Relaxed structures: Ni5Sn

In Ni5Sn, the spins of the Ni atoms were started parallel, alternating in sign from one plane of Ni to the next, or absent. Indices refer to the conventional cell of the ordered crystal (R32). On the hexagonal axes of the simpler crystal in which Ni and Sn aren't told apart, (10-10) is of the type {11-20}. The atoms, the lattice and the sizes of the moments relaxed in each state.

Ni5Sn (R32), spins ferromagnetic, relaxed in PBEsol:
{"group": "R32", "cell": {"a": 4.412, "c": 12.552}, "sites": [["Ni", "6c", 0, 0, 0.1676], ["Ni", "9d", 0, 0.6768, 0], ["Sn", "3b", 0, 0, 0.5]]}

Ni5Sn (R32), spins ferromagnetic, relaxed in HISS (doubtful):
{"group": "R32", "cell": {"a": 4.492, "c": 13.115}, "sites": [["Ni", "6c", 0, 0, 0.1636], ["Ni", "9d", 0, 0.6723, 0], ["Sn", "3b", 0, 0, 0.5]]}

Ni5Sn (R32), spins ferromagnetic, relaxed in HSE06 (doubtful):
{"group": "R32", "cell": {"a": 4.49, "c": 13.011}, "sites": [["Ni", "6c", 0, 0, 0.1646], ["Ni", "9d", 0, 0.6712, 0], ["Sn", "3b", 0, 0, 0.5]]}

Ni5Sn (started in R32), spins alternating (10-10) planes, relaxed in PBEsol:
{"group": "C2", "cell": {"a": 7.643, "b": 4.412, "c": 4.898, "beta": 121.32}, "sites": [["Ni", "2a", 0, 0.3234, 0], ["Ni", "4c", 0.1616, 0.8386, 0], ["Ni", "4c", 0.1675, 0.9998, 0.5028], ["Sn", "2b", 0, 0.4998, 0.5]]}

Ni5Sn (R32), no spin, relaxed in PBEsol:
{"group": "R32", "cell": {"a": 4.412, "c": 12.552}, "sites": [["Ni", "6c", 0, 0, 0.1676], ["Ni", "9d", 0, 0.6768, 0], ["Sn", "3b", 0, 0, 0.5]]}

Ni5Sn (R32), no spin, relaxed in HISS:
{"group": "R32", "cell": {"a": 4.392, "c": 12.579}, "sites": [["Ni", "6c", 0, 0, 0.1668], ["Ni", "9d", 0, 0.6743, 0], ["Sn", "3b", 0, 0, 0.5]]}

Ni5Sn (R32), no spin, relaxed in HSE06:
{"group": "R32", "cell": {"a": 4.415, "c": 12.643}, "sites": [["Ni", "6c", 0, 0, 0.1668], ["Ni", "9d", 0, 0.6751, 0], ["Sn", "3b", 0, 0, 0.5]]}
